Relaxed structures: HfRhAl

Films of HfRhAl were cut with (001), (010) or (100) faces. Each has the bulk's composition, and bare surfaces. Indices refer to the conventional cell of the ordered crystal (Pnma). The in-plane lattice was held at the bulk's, and all atoms relaxed.

The (001) surface of HfRhAl (Pnma), 11.2 Å film, relaxed in r2SCAN:
18
Lattice="6.3203 0 0 0 4.2885 0 0 0 23.1457" pbc="T T F"
Hf 0.384 1.072 6.72
Rh 5.042 3.216 6.995
Al 2.42 3.216 7.308
Al 4.102 1.072 8.074
Rh 1.739 1.072 8.819
Hf 6.227 3.216 9.178
Hf 2.997 3.216 10.264
Rh 4.7 1.072 10.643
Al 0.876 1.072 11.166
Al 5.444 3.216 11.979
Rh 1.621 3.216 12.503
Hf 3.323 1.072 12.882
Hf 0.093 1.072 13.968
Rh 4.581 3.216 14.326
Al 2.218 3.216 15.072
Al 3.9 1.072 15.838
Rh 1.279 1.072 16.151
Hf 5.936 3.216 16.426

The (001) surface of HfRhAl (Pnma), 11.2 Å film, relaxed in PBEsol:
18
Lattice="6.2929 0 0 0 4.2597 0 0 0 23.1457" pbc="T T F"
Hf 0.373 1.065 6.729
Rh 5.019 3.195 7.009
Al 2.409 3.195 7.309
Al 4.1 1.065 8.105
Rh 1.729 1.065 8.819
Hf 6.203 3.195 9.189
Hf 2.99 3.195 10.258
Rh 4.68 1.065 10.655
Al 0.883 1.065 11.163
Al 5.41 3.195 11.982
Rh 1.613 3.195 12.491
Hf 3.302 1.065 12.888
Hf 0.089 1.065 13.957
Rh 4.564 3.195 14.327
Al 2.193 3.195 15.041
Al 3.884 1.065 15.837
Rh 1.274 1.065 16.137
Hf 5.92 3.195 16.417

The (010) surface of HfRhAl (Pnma), 8.5 Å film, relaxed in r2SCAN:
24
Lattice="7.4557 0 0 0 6.3203 0 0 0 19.381" pbc="T T F"
Al 3.332 0.838 6.395
Al 0.396 3.998 6.395
Rh 0.901 1.549 6.602
Rh 2.826 4.71 6.602
Hf 6.148 0.136 6.679
Hf 5.036 3.296 6.679
Hf 2.354 2.961 8.545
Hf 1.373 6.121 8.545
Rh 4.591 1.567 8.628
Al 7.01 2.226 8.642
Rh 6.593 4.727 8.628
Al 4.174 5.386 8.642
Al 3.282 0.934 10.739
Al 0.446 4.094 10.739
Hf 6.082 0.199 10.836
Rh 0.863 1.593 10.753
Hf 5.101 3.36 10.836
Rh 2.865 4.753 10.753
Hf 2.42 3.024 12.702
Hf 1.308 6.184 12.702
Rh 4.629 1.611 12.779
Rh 6.554 4.771 12.779
Al 7.06 2.322 12.986
Al 4.124 5.482 12.986

The (010) surface of HfRhAl (Pnma), 8.5 Å film, relaxed in PBEsol:
24
Lattice="7.4353 0 0 0 6.2929 0 0 0 19.381" pbc="T T F"
Al 3.308 0.852 6.405
Al 0.41 3.998 6.405
Rh 0.892 1.548 6.627
Rh 2.826 4.694 6.627
Hf 6.124 0.153 6.707
Hf 5.029 3.299 6.707
Rh 4.571 1.566 8.625
Hf 2.342 2.95 8.555
Rh 6.582 4.712 8.625
Hf 1.375 6.096 8.555
Al 6.988 2.211 8.658
Al 4.165 5.357 8.658
Al 3.27 0.935 10.723
Al 0.448 4.082 10.723
Hf 6.06 0.197 10.826
Rh 0.853 1.581 10.756
Hf 5.093 3.343 10.826
Rh 2.865 4.727 10.756
Hf 2.406 2.993 12.674
Hf 1.312 6.14 12.674
Rh 4.609 1.599 12.754
Rh 6.544 4.745 12.754
Al 7.025 2.295 12.976
Al 4.127 5.441 12.976

The (100) surface of HfRhAl (Pnma), 12.6 Å film, relaxed in r2SCAN:
24
Lattice="4.2885 0 0 0 7.4557 0 0 0 25.2594" pbc="T T F"
Hf 1.072 5.065 6.794
Al 1.072 0.449 7.359
Rh 3.216 6.407 7.788
Rh 1.072 2.842 8.05
Al 3.216 4.066 8.587
Hf 3.216 1.281 9.221
Hf 1.072 5.971 9.657
Al 1.072 3.171 10.48
Rh 1.072 0.716 10.958
Rh 3.216 4.514 11.085
Al 3.216 6.96 11.753
Hf 3.216 2.335 12.456
Hf 1.072 5.121 12.803
Al 1.072 0.496 13.506
Rh 1.072 2.942 14.174
Rh 3.216 6.739 14.301
Al 3.216 4.284 14.78
Hf 3.216 1.484 15.603
Hf 1.072 6.175 16.038
Al 1.072 3.39 16.673
Rh 3.216 4.614 17.21
Rh 1.072 1.049 17.472
Al 3.216 7.007 17.9
Hf 3.216 2.39 18.466

The (100) surface of HfRhAl (Pnma), 12.6 Å film, relaxed in PBEsol:
24
Lattice="4.2597 0 0 0 7.4353 0 0 0 25.2594" pbc="T T F"
Hf 1.065 5.061 6.82
Al 1.065 0.463 7.372
Rh 3.195 6.404 7.81
Rh 1.065 2.843 8.07
Al 3.195 4.058 8.6
Hf 3.195 1.282 9.24
Hf 1.065 5.96 9.664
Al 1.065 3.166 10.5
Rh 1.065 0.719 10.966
Rh 3.195 4.507 11.097
Al 3.195 6.944 11.747
Hf 3.195 2.327 12.46
Hf 1.065 5.108 12.8
Al 1.065 0.491 13.513
Rh 1.065 2.928 14.162
Rh 3.195 6.717 14.293
Al 3.195 4.27 14.759
Hf 3.195 1.475 15.595
Hf 1.065 6.153 16.02
Al 1.065 3.377 16.659
Rh 3.195 4.593 17.19
Rh 1.065 1.031 17.45
Al 3.195 6.972 17.888
Hf 3.195 2.374 18.44
